Relaxed structures: ZnPbTi4N2

The amount of O in ZnPbTi4N2 was varied, by putting it in place of one N atom in cells of 32 and 16 atoms. In each cell the atoms and the lattice relaxed.

ZnPbTi4N2 (P-6m2), relaxed in vdW-DF3-opt2 (Quantum ESPRESSO):
{"group": "P-6m2", "cell": {"a": 3.101, "c": 13.409}, "sites": [["N", "2h", "1/3", "2/3", 0.24], ["Pb", "1f", "2/3", "1/3", 0.5], ["Ti", "2g", 0, 0, 0.3214], ["Ti", "2i", "2/3", "1/3", 0.1605], ["Zn", "1a", 0, 0, 0]]}

ZnPbTi4N2 (P-6m2), relaxed in LDA (Quantum ESPRESSO):
{"group": "P-6m2", "cell": {"a": 3.057, "c": 13.222}, "sites": [["N", "2h", "1/3", "2/3", 0.2399], ["Pb", "1f", "2/3", "1/3", 0.5], ["Ti", "2g", 0, 0, 0.3215], ["Ti", "2i", "2/3", "1/3", 0.1603], ["Zn", "1a", 0, 0, 0]]}

O substituting for N in ZnPbTi4N2 (P-6m2), 12.5% O, relaxed in r2SCAN+rVV10 (our DFT code):
{"group": "P3m1", "cell": {"a": 6.167, "c": 13.483}, "sites": [["N", "1a", 0, 0, 0.2405], ["N", "3d", 0.5001, 0.0001, 0.2399], ["N", "3d", 0.5005, 0.001, 0.7608], ["O", "1a", 0, 0, 0.7617], ["Pb", "1c", "2/3", "1/3", 0.4993], ["Pb", "3d", 0.1667, 0.3334, 0.4996], ["Ti", "1b", "1/3", "2/3", 0.3222], ["Ti", "1b", "1/3", "2/3", 0.6765], ["Ti", "1c", "2/3", "1/3", 0.1595], ["Ti", "1c", "2/3", "1/3", 0.8413], ["Ti", "3d", 0.1665, 0.333, 0.1602], ["Ti", "3d", 0.1698, 0.3396, 0.8409], ["Ti", "3d", 0.3337, 0.1668, 0.3224], ["Ti", "3d", 0.3388, 0.1694, 0.6756], ["Zn", "1b", "1/3", "2/3", 0.0004], ["Zn", "3d", 0.3291, 0.1645, 0.0001]]}

O substituting for N in ZnPbTi4N2 (P-6m2), 12.5% O, relaxed in rVV10 (our DFT code):
{"group": "P3m1", "cell": {"a": 6.27, "c": 13.612}, "sites": [["N", "1a", 0, 0, 0.2398], ["N", "3d", 0.5001, 0.0001, 0.2392], ["N", "3d", 0.5004, 0.0009, 0.7611], ["O", "1a", 0, 0, 0.762], ["Pb", "1c", "2/3", "1/3", 0.4996], ["Pb", "3d", 0.1667, 0.3334, 0.4998], ["Ti", "1b", "1/3", "2/3", 0.3206], ["Ti", "1b", "1/3", "2/3", 0.6781], ["Ti", "1c", "2/3", "1/3", 0.1595], ["Ti", "1c", "2/3", "1/3", 0.8411], ["Ti", "3d", 0.1665, 0.333, 0.1602], ["Ti", "3d", 0.1699, 0.3399, 0.8408], ["Ti", "3d", 0.3336, 0.1668, 0.321], ["Ti", "3d", 0.3382, 0.1691, 0.6775], ["Zn", "1b", "1/3", "2/3", 0.0003], ["Zn", "3d", 0.3302, 0.1651, 0]]}

O substituting for N in ZnPbTi4N2 (P-6m2), 12.5% O, relaxed in LDA (CP2K):
{"group": "P3m1", "cell": {"a": 6.099, "c": 13.2}, "sites": [["N", "1a", 0, 0, 0.2409], ["N", "3d", 0.5001, 0.0003, 0.2403], ["N", "3d", 0.5004, 0.0007, 0.7598], ["O", "1a", 0, 0, 0.7603], ["Pb", "1c", "2/3", "1/3", 0.5003], ["Pb", "3d", 0.1667, 0.3333, 0.5], ["Ti", "1b", "1/3", "2/3", 0.3226], ["Ti", "1b", "1/3", "2/3", 0.6766], ["Ti", "1c", "2/3", "1/3", 0.1594], ["Ti", "1c", "2/3", "1/3", 0.8407], ["Ti", "3d", 0.1666, 0.3332, 0.1604], ["Ti", "3d", 0.1692, 0.3385, 0.84], ["Ti", "3d", 0.3338, 0.1669, 0.323], ["Ti", "3d", 0.337, 0.1685, 0.6765], ["Zn", "1b", "1/3", "2/3", 0.9998], ["Zn", "3d", 0.3279, 0.1639, 0.9997]]}

O substituting for N in ZnPbTi4N2 (P-6m2), 25% O, relaxed in r2SCAN+rVV10 (our DFT code):
16
Lattice="3.094 0 0 -1.547 2.6795 0 0 0 26.834" pbc="T T T"
Zn 0 1.786 0.002
Ti 0 0 2.163
N 1.547 0.893 3.234
Ti 0 1.786 4.333
Pb 0 0 6.716
Ti 0 1.786 9.06
O 1.547 0.893 10.225
Ti 0 0 11.286
Zn 0 1.786 13.402
Ti 0 0 15.563
N 1.547 0.893 16.634
Ti 0 1.786 17.739
Pb 0 0 20.12
Ti 0 1.786 22.5
N 1.547 0.893 23.603
Ti 0 0 24.677

O substituting for N in ZnPbTi4N2 (P-6m2), 25% O, relaxed in rVV10 (our DFT code):
16
Lattice="3.1462 0 0 -1.5731 2.7247 0 0 0 27.104" pbc="T T T"
Zn 0 1.816 0
Ti 0 0 2.183
N 1.573 0.908 3.256
Ti 0 1.816 4.352
Pb 0 0 6.78
Ti 0 1.816 9.169
O 1.573 0.908 10.334
Ti 0 0 11.404
Zn 0 1.816 13.544
Ti 0 0 15.725
N 1.573 0.908 16.796
Ti 0 1.816 17.893
Pb 0 0 20.322
Ti 0 1.816 22.75
N 1.573 0.908 23.847
Ti 0 0 24.923

O substituting for N in ZnPbTi4N2 (P-6m2), 25% O, relaxed in vdW-DF3-opt2 (Quantum ESPRESSO):
16
Lattice="3.1089 0 0 -1.5545 2.6924 0 0 0 26.7125" pbc="T T T"
Zn 0 1.795 0.007
Ti 0 0 2.159
N 1.554 0.897 3.22
Ti 0 1.795 4.304
Pb 0 0 6.687
Ti 0 1.795 9.035
O 1.554 0.897 10.173
Ti 0 0 11.227
Zn 0 1.795 13.337
Ti 0 0 15.491
N 1.554 0.897 16.551
Ti 0 1.795 17.637
Pb 0 0 20.028
Ti 0 1.795 22.417
N 1.554 0.897 23.503
Ti 0 0 24.568

O substituting for N in ZnPbTi4N2 (P-6m2), 25% O, relaxed in LDA (Quantum ESPRESSO):
16
Lattice="3.0648 0 0 -1.5324 2.6542 0 0 0 26.3127" pbc="T T T"
Zn 0 1.769 0.007
Ti 0 0 2.126
N 1.532 0.885 3.175
Ti 0 1.769 4.247
Pb 0 0 6.597
Ti 0 1.769 8.913
O 1.532 0.885 10.017
Ti 0 0 11.052
Zn 0 1.769 13.132
Ti 0 0 15.253
N 1.532 0.885 16.3
Ti 0 1.769 17.371
Pb 0 0 19.725
Ti 0 1.769 22.078
N 1.532 0.885 23.151
Ti 0 0 24.201
